Relaxed structures: Fe2CuAl3

In Fe2CuAl3, a fraction x of the Fe atoms was replaced by Ru. Every composition used one cell of 12 atoms with 4 of these sites, and the atoms and the lattice relaxed.

Fe2CuAl3 (P4/mmm), spin-polarized, relaxed in r2SCAN (our DFT code):
{"group": "P4/mmm", "cell": {"a": 2.905, "c": 8.471}, "sites": [["Al", "1d", 0.5, 0.5, 0.5], ["Al", "2h", 0.5, 0.5, 0.1828], ["Cu", "1a", 0, 0, 0], ["Fe", "2g", 0, 0, 0.3317]]}

Fe2CuAl3 (P4/mmm), spin-polarized, relaxed in BEEF-vdW (VASP):
{"group": "P4/mmm", "cell": {"a": 2.935, "c": 8.588}, "sites": [["Al", "1d", 0.5, 0.5, 0.5], ["Al", "2h", 0.5, 0.5, 0.1835], ["Cu", "1a", 0, 0, 0], ["Fe", "2g", 0, 0, 0.3325]]}

Fe3RuCu2Al6 (I4mm), spin-polarized, relaxed in PBEsol (our DFT code):
{"group": "I4mm", "cell": {"a": 4.153, "c": 16.999}, "sites": [["Al", "4b", 0, 0.5, 0.0882], ["Al", "4b", 0, 0.5, 0.2523], ["Al", "4b", 0, 0.5, 0.4094], ["Cu", "2a", 0, 0, 0.499], ["Cu", "2a", 0, 0, 0.9982], ["Fe", "2a", 0, 0, 0.3361], ["Fe", "2a", 0, 0, 0.6656], ["Fe", "2a", 0, 0, 0.8355], ["Ru", "2a", 0, 0, 0.1659]]}

FeRuCuAl3 (I4/mmm), relaxed in PBEsol (our DFT code):
{"group": "I4/mmm", "cell": {"a": 4.204, "c": 17.044}, "sites": [["Al", "4d", 0, 0.5, 0.25], ["Al", "8g", 0, 0.5, 0.0883], ["Cu", "2a", 0, 0, 0], ["Cu", "2b", 0, 0, 0.5], ["Fe", "4e", 0, 0, 0.3365], ["Ru", "4e", 0, 0, 0.1646]]}

FeRuCuAl3 (I4/mmm), relaxed in BEEF-vdW (VASP):
{"group": "I4/mmm", "cell": {"a": 4.256, "c": 17.26}, "sites": [["Al", "4d", 0, 0.5, 0.25], ["Al", "8g", 0, 0.5, 0.0891], ["Cu", "2a", 0, 0, 0], ["Cu", "2b", 0, 0, 0.5], ["Fe", "4e", 0, 0, 0.3362], ["Ru", "4e", 0, 0, 0.1648]]}

FeRuCuAl3 (I4/mmm), relaxed in HSE06 (our DFT code):
{"group": "I4/mmm", "cell": {"a": 4.205, "c": 17.171}, "sites": [["Al", "4d", 0, 0.5, 0.25], ["Al", "8g", 0, 0.5, 0.0908], ["Cu", "2a", 0, 0, 0], ["Cu", "2b", 0, 0, 0.5], ["Fe", "4e", 0, 0, 0.3356], ["Ru", "4e", 0, 0, 0.1647]]}

FeRu3Cu2Al6 (I4mm), relaxed in PBEsol (our DFT code):
{"group": "I4mm", "cell": {"a": 4.25, "c": 17.069}, "sites": [["Al", "4b", 0, 0.5, 0.0868], ["Al", "4b", 0, 0.5, 0.2514], ["Al", "4b", 0, 0.5, 0.4116], ["Cu", "2a", 0, 0, 0.4982], ["Cu", "2a", 0, 0, 0.9996], ["Fe", "2a", 0, 0, 0.3377], ["Ru", "2a", 0, 0, 0.1642], ["Ru", "2a", 0, 0, 0.6634], ["Ru", "2a", 0, 0, 0.8371]]}

FeRu3Cu2Al6 (I4mm), relaxed in HSE06 (our DFT code):
{"group": "I4mm", "cell": {"a": 4.25, "c": 17.19}, "sites": [["Al", "4b", 0, 0.5, 0.0893], ["Al", "4b", 0, 0.5, 0.2514], ["Al", "4b", 0, 0.5, 0.4092], ["Cu", "2a", 0, 0, 0.4986], ["Cu", "2a", 0, 0, 0.9993], ["Fe", "2a", 0, 0, 0.337], ["Ru", "2a", 0, 0, 0.1646], ["Ru", "2a", 0, 0, 0.6638], ["Ru", "2a", 0, 0, 0.8368]]}

Ru2CuAl3 (P4/mmm), relaxed in BEEF-vdW (VASP):
{"group": "P4/mmm", "cell": {"a": 3.07, "c": 8.67}, "sites": [["Al", "1d", 0.5, 0.5, 0.5], ["Al", "2h", 0.5, 0.5, 0.1753], ["Cu", "1a", 0, 0, 0], ["Ru", "2g", 0, 0, 0.3255]]}

Ru2CuAl3 (P4/mmm), relaxed in HSE06 (our DFT code):
{"group": "P4/mmm", "cell": {"a": 3.034, "c": 8.61}, "sites": [["Al", "1d", 0.5, 0.5, 0.5], ["Al", "2h", 0.5, 0.5, 0.1789], ["Cu", "1a", 0, 0, 0], ["Ru", "2g", 0, 0, 0.3257]]}
